Relaxed structures: Sn3S5Se

The amount of Cl in Sn3S5Se was varied, by putting it in place of one S atom (site 3 of 5) in cells of 36 and 9 atoms. In each cell the atoms and the lattice relaxed.

Cl substituting for S (site 3 of 5) in Sn3S5Se (P3m1), 5% Cl, relaxed in PBE+D3(BJ) (VASP):
{"group": "P3m1", "cell": {"a": 7.413, "c": 17.594}, "sites": [["Cl", "1a", 0, 0, 0.5778], ["S", "1a", 0, 0, 0.2517], ["S", "1a", 0, 0, 0.9109], ["S", "1c", "2/3", "1/3", 0.4184], ["S", "1c", "2/3", "1/3", 0.7573], ["S", "3d", 0.0015, 0.5007, 0.911], ["S", "3d", 0.1654, 0.3308, 0.7487], ["S", "3d", 0.167, 0.334, 0.4184], ["S", "3d", 0.5, 0, 0.2515], ["S", "3d", 0.5019, 0.0037, 0.5825], ["Se", "1c", "2/3", "1/3", 0.0874], ["Se", "3d", 0.1663, 0.3326, 0.0878], ["Sn", "1b", "1/3", "2/3", 0.3347], ["Sn", "1b", "1/3", "2/3", 0.664], ["Sn", "1b", "1/3", "2/3", 0.9958], ["Sn", "3d", 0.3331, 0.1665, 0.9948], ["Sn", "3d", 0.3335, 0.1667, 0.3351], ["Sn", "3d", 0.3466, 0.1733, 0.6708]]}

Cl substituting for S (site 3 of 5) in Sn3S5Se (P3m1), 20% Cl, relaxed in PBE+D3(BJ) (VASP):
9
Lattice="1.8669 -3.2336 0 -3.7339 0 0 0 0 -17.7726" pbc="T T T"
Sn -1.867 -1.078 -17.714
S 0 -2.156 -16.241
S 0 0 -13.496
Sn -1.867 -1.078 -12.057
Cl 0 -2.156 -10.221
S 0 0 -7.313
Sn -1.867 -1.078 -5.862
S 0 -2.156 -4.4
Se 0 0 -1.561
